Relaxed structures: Hf2TiC3

In Hf2TiC3, one Ti atom in 4 was replaced by Mn or Nb. All runs used one cell of 24 atoms, in which the atoms and the lattice relaxed.

Mn substituting for Ti in Hf2TiC3 (P-3m1), 1 in 4, spin-polarized, relaxed in PBE (Quantum ESPRESSO):
{"group": "P-3m1", "cell": {"a": 6.439, "c": 7.813}, "sites": [["C", "1a", 0, 0, 0], ["C", "2d", "1/3", "2/3", 0.3451], ["C", "3e", 0, 0.5, 0], ["C", "6i", 0.1655, 0.3309, 0.6532], ["Hf", "2d", "1/3", "2/3", 0.8262], ["Hf", "6i", 0.1662, 0.3323, 0.1742], ["Mn", "1b", 0, 0, 0.5], ["Ti", "3f", 0, 0.5, 0.5]]}

Nb substituting for Ti in Hf2TiC3 (P-3m1), 1 in 4, relaxed in PBE (Quantum ESPRESSO):
{"group": "P-3m1", "cell": {"a": 6.459, "c": 7.893}, "sites": [["C", "1a", 0, 0, 0], ["C", "2d", "1/3", "2/3", 0.3439], ["C", "3e", 0, 0.5, 0], ["C", "6i", 0.1673, 0.3346, 0.6569], ["Hf", "2d", "1/3", "2/3", 0.8279], ["Hf", "6i", 0.1671, 0.3343, 0.1712], ["Nb", "1b", 0, 0, 0.5], ["Ti", "3f", 0, 0.5, 0.5]]}
